Crystal record: FeBiCl (Pmn21)

This crystal was built from FeBiI (Pmn21; itself made from FeTe2 by substitution) by replacing I by Cl.

How was it computed?
We optimised the atoms and lattice with plane-wave PBEsol in VASP, keeping the symmetry. We then ran r2SCAN (VASP) on the result. For comparison we relaxed it with the machine-learned potential SevenNet-l3i5.

Computing times, on virtual CPUs of a shared server
Method | k-points | One run
PBEsol (VASP) | 10×7×6 | 2.4 min on 6 CPUs
r2SCAN (VASP) | 10×7×6 | 11 min on 2 CPUs
SevenNet-l3i5 | n/a | under 1 s on 1 CPU
One run is the wall time to compute the 6-atom cell from scratch, at fixed geometry with those k-points, plus any analysis of its bands, orbitals and charges, which differs between methods.

A machine-learned potential finds that this structure, once disturbed, distorts and gains at least 36 meV per atom. The density of states is a broadened average over interpolated bands, and can be 20% or more from the value at the Fermi level itself. Bulk FeBiCl was computed with parallel spins. At its relaxed geometry under PBEsol, one antiparallel start ends about 80 meV per magnetic atom higher, and no other order was tried.

Where are the atoms?
Orthorhombic, Pmn21 (No. 31), with a = 3.374 Å, b = 6.247 Å, c = 5.960 Å
Fe 2a (0, 0.704, 0.998)
Cl 2a (0, 0.505, 0.659)
Bi 2a (0, 0.991, 0.343)

What is known of its stability?
At 0 K, SevenNet-l3i5 finds no imaginary vibration in a supercell of 12 atoms.

What does the calculation predict?
Property | PBEsol | SevenNet-l3i5 | r2SCAN
Formation energy (eV/atom) | −0.091 | −0.082 | n/a
Spin moment per atom (μB) | 0.79 | n/a | 0.93
Volume per atom (Å³) | 20.94 | 21.75 | n/a
Bulk modulus (GPa) | n/a | 42 | n/a
Density of states at E_F (states/eV per atom) | 0.78 | n/a | 0.59

It has no band gap in PBEsol, and the states at the Fermi level are mainly Fe d.